Relaxed structures: VMnIrRh

In VMnIrRh, every Rh atom was replaced by Co, Ni or Au. Each began in the structure of VMnIrRh, and the atoms and the lattice relaxed within its symmetry.

VMnIrRh (Pmmm), spin-polarized, relaxed in r2SCAN+rVV10 (our DFT code) (doubtful):
{"group": "Pmmm", "cell": {"a": 3.591, "b": 3.85, "c": 3.882}, "sites": [["Ir", "1f", 0.5, 0.5, 0], ["Mn", "1g", 0, 0.5, 0.5], ["Rh", "1d", 0.5, 0, 0.5], ["V", "1a", 0, 0, 0]]}

VMnIrCo (Pmmm), spin-polarized, relaxed in LDA (our DFT code) (doubtful):
{"group": "Pmmm", "cell": {"a": 3.579, "b": 3.589, "c": 3.593}, "sites": [["Co", "1f", 0.5, 0.5, 0], ["Ir", "1g", 0, 0.5, 0.5], ["Mn", "1d", 0.5, 0, 0.5], ["V", "1a", 0, 0, 0]]}

VMnIrNi (Pmmm), spin-polarized, relaxed in LDA (our DFT code) (doubtful):
{"group": "Pmmm", "cell": {"a": 3.541, "b": 3.595, "c": 3.648}, "sites": [["Ir", "1d", 0.5, 0, 0.5], ["Mn", "1f", 0.5, 0.5, 0], ["Ni", "1g", 0, 0.5, 0.5], ["V", "1a", 0, 0, 0]]}

VMnIrNi (Pmmm), spin-polarized, relaxed in r2SCAN+rVV10 (our DFT code) (doubtful):
{"group": "Pmmm", "cell": {"a": 3.65, "b": 3.656, "c": 3.783}, "sites": [["Ir", "1f", 0.5, 0.5, 0], ["Mn", "1g", 0, 0.5, 0.5], ["Ni", "1d", 0.5, 0, 0.5], ["V", "1a", 0, 0, 0]]}

VMnIrAu (Pmmm), spin-polarized, relaxed in LDA (our DFT code) (doubtful):
{"group": "Pmmm", "cell": {"a": 3.721, "b": 3.771, "c": 3.844}, "sites": [["Au", "1g", 0, 0.5, 0.5], ["Ir", "1f", 0.5, 0.5, 0], ["Mn", "1d", 0.5, 0, 0.5], ["V", "1a", 0, 0, 0]]}

VMnIrAu (Pmmm), spin-polarized, relaxed in r2SCAN+rVV10 (our DFT code) (doubtful):
{"group": "Pmmm", "cell": {"a": 3.798, "b": 3.813, "c": 4.009}, "sites": [["Au", "1d", 0.5, 0, 0.5], ["Ir", "1f", 0.5, 0.5, 0], ["Mn", "1g", 0, 0.5, 0.5], ["V", "1a", 0, 0, 0]]}

VMnIrNi (Pmmm), held on the lattice of VMnIrRh, spin-polarized, relaxed in PBEsol (VASP) (doubtful):
{"group": "Pmmm", "cell": {"a": 3.622, "b": 3.77, "c": 3.786}, "sites": [["Ir", "1f", 0.5, 0.5, 0], ["Mn", "1g", 0, 0.5, 0.5], ["Ni", "1d", 0.5, 0, 0.5], ["V", "1a", 0, 0, 0]]}

VMnIrNi (Pmmm), held on the lattice of VMnIrRh, spin-polarized, relaxed in LDA (our DFT code) (doubtful):
{"group": "Pmmm", "cell": {"a": 3.604, "b": 3.73, "c": 3.732}, "sites": [["Ir", "1f", 0.5, 0.5, 0], ["Mn", "1g", 0, 0.5, 0.5], ["Ni", "1d", 0.5, 0, 0.5], ["V", "1a", 0, 0, 0]]}

VMnIrNi (Pmmm), held on the lattice of VMnIrRh, spin-polarized, relaxed in r2SCAN+rVV10 (our DFT code) (doubtful):
{"group": "Pmmm", "cell": {"a": 3.591, "b": 3.851, "c": 3.882}, "sites": [["Ir", "1f", 0.5, 0.5, 0], ["Mn", "1g", 0, 0.5, 0.5], ["Ni", "1d", 0.5, 0, 0.5], ["V", "1a", 0, 0, 0]]}
